Relaxed structures: CdCoTe2

In CdCoTe2, every Te atom was replaced by S or Se. Each began in the structure of CdCoTe2, and the atoms and the lattice relaxed within its symmetry.

CdCoTe2 (R3m), spin-polarized, not the ground state, relaxed in PBEsol (GPAW):
{"group": "R3m", "cell": {"a": 4.228, "c": 21.317}, "sites": [["Cd", "3a", 0, 0, 0.0059], ["Co", "3a", 0, 0, 0.4964], ["Te", "3a", 0, 0, 0.1359], ["Te", "3a", 0, 0, 0.6119]]}

CdCoTe2 (R3m), spin-polarized, not the ground state, relaxed in optB88-vdW (VASP):
{"group": "R3m", "cell": {"a": 4.324, "c": 21.825}, "sites": [["Cd", "3a", 0, 0, 0.0054], ["Co", "3a", 0, 0, 0.4971], ["Te", "3a", 0, 0, 0.1348], ["Te", "3a", 0, 0, 0.6127]]}

CdCoTe2 (R3m), spin-polarized, not the ground state, relaxed in LDA (SIESTA):
{"group": "R3m", "cell": {"a": 4.183, "c": 21.199}, "sites": [["Cd", "3a", 0, 0, 0.9932], ["Co", "3a", 0, 0, 0.5043], ["Te", "3a", 0, 0, 0.3893], ["Te", "3a", 0, 0, 0.8632]]}

CdCoS2 (R3m), spin-polarized, relaxed in optB88-vdW (VASP):
{"group": "R3m", "cell": {"a": 3.844, "c": 19.583}, "sites": [["Cd", "3a", 0, 0, 0.9948], ["Co", "3a", 0, 0, 0.5023], ["S", "3a", 0, 0, 0.3878], ["S", "3a", 0, 0, 0.8651]]}

CdCoS2 (R3m), spin-polarized, relaxed in LDA (SIESTA) (doubtful):
{"group": "R3m", "cell": {"a": 3.684, "c": 18.87}, "sites": [["Cd", "3a", 0, 0, 0.0077], ["Co", "3a", 0, 0, 0.4951], ["S", "3a", 0, 0, 0.1383], ["S", "3a", 0, 0, 0.6089]]}

CdCoSe2 (R3m), spin-polarized, relaxed in optB88-vdW (VASP):
{"group": "R3m", "cell": {"a": 4.063, "c": 20.515}, "sites": [["Cd", "3a", 0, 0, 0.0047], ["Co", "3a", 0, 0, 0.4978], ["Se", "3a", 0, 0, 0.1342], ["Se", "3a", 0, 0, 0.6133]]}

CdCoSe2 (R3m), spin-polarized, relaxed in LDA (SIESTA):
{"group": "R3m", "cell": {"a": 3.924, "c": 20.029}, "sites": [["Cd", "3a", 0, 0, 0.0065], ["Co", "3a", 0, 0, 0.4963], ["Se", "3a", 0, 0, 0.1359], ["Se", "3a", 0, 0, 0.6113]]}
